Relaxed structures: SiTe2

A uniaxial stress strained SiTe2 along [11-20]. Positive strain is tensile. The atoms and the rest of the lattice relaxed, so that the only stress is the imposed one.

SiTe2 (P-3m1), relaxed in LDA (VASP):
{"group": "P-3m1", "cell": {"a": 3.726, "c": 6.566}, "sites": [["Si", "1a", 0, 0, 0], ["Te", "2d", "1/3", "2/3", 0.2487]]}

SiTe2 (P-3m1), relaxed in optB88-vdW (SIESTA):
{"group": "P-3m1", "cell": {"a": 3.87, "c": 6.79}, "sites": [["Si", "1a", 0, 0, 0], ["Te", "2d", "1/3", "2/3", 0.2444]]}

SiTe2 (P-3m1), -2% uniaxial strain along [11-20], relaxed in r2SCAN+D3(BJ) (our DFT code):
{"group": "C2/m", "cell": {"a": 6.625, "b": 3.703, "c": 6.748, "beta": 90.29}, "sites": [["Si", "2a", 0, 0, 0], ["Te", "4i", 0.1676, 0.5, 0.7615]]}

SiTe2 (P-3m1), -2% uniaxial strain along [11-20], relaxed in rVV10 (our DFT code):
{"group": "C2/m", "cell": {"a": 6.74, "b": 3.764, "c": 6.753, "beta": 90.42}, "sites": [["Si", "2a", 0, 0, 0], ["Te", "4i", 0.1669, 0.5, 0.7542]]}

SiTe2 (P-3m1), -2% uniaxial strain along [11-20], relaxed in BEEF-vdW (VASP):
{"group": "C2/m", "cell": {"a": 6.693, "b": 3.739, "c": 7.008, "beta": 90.13}, "sites": [["Si", "2a", 0, 0, 0], ["Te", "4i", 0.1679, 0.5, 0.7666]]}

SiTe2 (P-3m1), -2% uniaxial strain along [11-20], relaxed in HSE06+D3(BJ) (our DFT code):
{"group": "C2/m", "cell": {"a": 6.507, "b": 3.637, "c": 6.397, "beta": 90.62}, "sites": [["Si", "2a", 0, 0, 0], ["Te", "4i", 0.1672, 0.5, 0.7501]]}

SiTe2 (P-3m1), -2% uniaxial strain along [11-20], relaxed in optB88-vdW (SIESTA):
{"group": "C2/m", "cell": {"a": 6.775, "b": 3.793, "c": 6.807, "beta": 90.51}, "sites": [["Si", "2a", 0, 0, 0], ["Te", "4i", 0.1666, 0.5, 0.7556]]}

SiTe2 (P-3m1), -1% uniaxial strain along [11-20], relaxed in r2SCAN+D3(BJ) (our DFT code):
{"group": "C2/m", "cell": {"a": 6.588, "b": 3.741, "c": 6.741, "beta": 90.15}, "sites": [["Si", "2a", 0, 0, 0], ["Te", "4i", 0.1673, 0.5, 0.7616]]}

SiTe2 (P-3m1), -1% uniaxial strain along [11-20], relaxed in rVV10 (our DFT code):
{"group": "C2/m", "cell": {"a": 6.695, "b": 3.802, "c": 6.749, "beta": 90.23}, "sites": [["Si", "2a", 0, 0, 0], ["Te", "4i", 0.1668, 0.5, 0.7541]]}

SiTe2 (P-3m1), -1% uniaxial strain along [11-20], relaxed in BEEF-vdW (VASP):
{"group": "C2/m", "cell": {"a": 6.652, "b": 3.777, "c": 7.003, "beta": 90.05}, "sites": [["Si", "2a", 0, 0, 0], ["Te", "4i", 0.1674, 0.5, 0.7666]]}

SiTe2 (P-3m1), -1% uniaxial strain along [11-20], relaxed in HSE06+D3(BJ) (our DFT code):
{"group": "C2/m", "cell": {"a": 6.47, "b": 3.674, "c": 6.389, "beta": 90.35}, "sites": [["Si", "2a", 0, 0, 0], ["Te", "4i", 0.167, 0.5, 0.7501]]}

SiTe2 (P-3m1), -1% uniaxial strain along [11-20], relaxed in optB88-vdW (SIESTA):
{"group": "C2/m", "cell": {"a": 6.74, "b": 3.832, "c": 6.8, "beta": 90.24}, "sites": [["Si", "2a", 0, 0, 0], ["Te", "4i", 0.1666, 0.5, 0.7556]]}

SiTe2 (P-3m1), +1% uniaxial strain along [11-20], relaxed in r2SCAN+D3(BJ) (our DFT code):
{"group": "C2/m", "cell": {"a": 6.501, "b": 3.817, "c": 6.729, "beta": 90.17}, "sites": [["Si", "2a", 0, 0, 0], ["Te", "4i", 0.1658, 0.5, 0.2384]]}

SiTe2 (P-3m1), +1% uniaxial strain along [11-20], relaxed in rVV10 (our DFT code):
{"group": "C2/m", "cell": {"a": 6.613, "b": 3.879, "c": 6.73, "beta": 90.34}, "sites": [["Si", "2a", 0, 0, 0], ["Te", "4i", 0.1667, 0.5, 0.2461]]}

SiTe2 (P-3m1), +1% uniaxial strain along [11-20], relaxed in BEEF-vdW (VASP):
{"group": "C2/m", "cell": {"a": 6.563, "b": 3.853, "c": 6.985, "beta": 90.14}, "sites": [["Si", "2a", 0, 0, 0], ["Te", "4i", 0.1659, 0.5, 0.2336]]}

SiTe2 (P-3m1), +1% uniaxial strain along [11-20], relaxed in HSE06+D3(BJ) (our DFT code):
{"group": "C2/m", "cell": {"a": 6.383, "b": 3.748, "c": 6.376, "beta": 90.45}, "sites": [["Si", "2a", 0, 0, 0], ["Te", "4i", 0.1661, 0.5, 0.2498]]}

SiTe2 (P-3m1), +1% uniaxial strain along [11-20], relaxed in optB88-vdW (SIESTA):
{"group": "C2/m", "cell": {"a": 6.666, "b": 3.909, "c": 6.777, "beta": 90.15}, "sites": [["Si", "2a", 0, 0, 0], ["Te", "4i", 0.1647, 0.5, 0.7554]]}

SiTe2 (P-3m1), +2% uniaxial strain along [11-20], relaxed in r2SCAN+D3(BJ) (our DFT code):
{"group": "C2/m", "cell": {"a": 6.459, "b": 3.855, "c": 6.721, "beta": 90.41}, "sites": [["Si", "2a", 0, 0, 0], ["Te", "4i", 0.1649, 0.5, 0.2384]]}

SiTe2 (P-3m1), +2% uniaxial strain along [11-20], relaxed in rVV10 (our DFT code):
{"group": "C2/m", "cell": {"a": 6.575, "b": 3.917, "c": 6.714, "beta": 90.79}, "sites": [["Si", "2a", 0, 0, 0], ["Te", "4i", 0.1668, 0.5, 0.2462]]}

SiTe2 (P-3m1), +2% uniaxial strain along [11-20], relaxed in LDA (VASP):
{"group": "C2/m", "cell": {"a": 6.372, "b": 3.8, "c": 6.537, "beta": 90.79}, "sites": [["Si", "2a", 0, 0, 0], ["Te", "4i", 0.166, 0.5, 0.2489]]}

SiTe2 (P-3m1), +2% uniaxial strain along [11-20], relaxed in BEEF-vdW (VASP):
{"group": "C2/m", "cell": {"a": 6.518, "b": 3.891, "c": 6.978, "beta": 90.42}, "sites": [["Si", "2a", 0, 0, 0], ["Te", "4i", 0.1651, 0.5, 0.2335]]}

SiTe2 (P-3m1), +2% uniaxial strain along [11-20], relaxed in HSE06+D3(BJ) (our DFT code):
{"group": "C2/m", "cell": {"a": 6.351, "b": 3.785, "c": 6.371, "beta": 90.87}, "sites": [["Si", "2a", 0, 0, 0], ["Te", "4i", 0.1658, 0.5, 0.2495]]}

SiTe2 (P-3m1), +2% uniaxial strain along [11-20], relaxed in optB88-vdW (SIESTA):
{"group": "C2/m", "cell": {"a": 6.635, "b": 3.948, "c": 6.735, "beta": 91.08}, "sites": [["Si", "2a", 0, 0, 0], ["Te", "4i", 0.1684, 0.5, 0.2455]]}

SiTe2 (P-3m1), +2% uniaxial strain along [11-20], other dimensions held, relaxed in r2SCAN+D3(BJ) (our DFT code):
{"group": "C2/m", "cell": {"a": 6.545, "b": 3.855, "c": 6.736, "beta": 90.0}, "sites": [["Si", "2a", 0, 0, 0], ["Te", "4i", 0.1649, 0.5, 0.7628]]}

SiTe2 (P-3m1), +2% uniaxial strain along [11-20], other dimensions held, relaxed in rVV10 (our DFT code):
{"group": "C2/m", "cell": {"a": 6.652, "b": 3.917, "c": 6.744, "beta": 90.0}, "sites": [["Si", "2a", 0, 0, 0], ["Te", "4i", 0.1652, 0.5, 0.7554]]}

SiTe2 (P-3m1), +2% uniaxial strain along [11-20], other dimensions held, relaxed in BEEF-vdW (VASP):
{"group": "C2/m", "cell": {"a": 6.607, "b": 3.891, "c": 6.999, "beta": 90.0}, "sites": [["Si", "2a", 0, 0, 0], ["Te", "4i", 0.165, 0.5, 0.7679]]}

SiTe2 (P-3m1), +2% uniaxial strain along [11-20], other dimensions held, relaxed in HSE06+D3(BJ) (our DFT code):
{"group": "C2/m", "cell": {"a": 6.428, "b": 3.785, "c": 6.377, "beta": 90.0}, "sites": [["Si", "2a", 0, 0, 0], ["Te", "4i", 0.1646, 0.5, 0.7517]]}

SiTe2 (P-3m1), +2% uniaxial strain along [11-20], other dimensions held, relaxed in optB88-vdW (SIESTA):
{"group": "C2/m", "cell": {"a": 6.704, "b": 3.948, "c": 6.771, "beta": 90.0}, "sites": [["Si", "2a", 0, 0, 0], ["Te", "4i", 0.1656, 0.5, 0.7561]]}
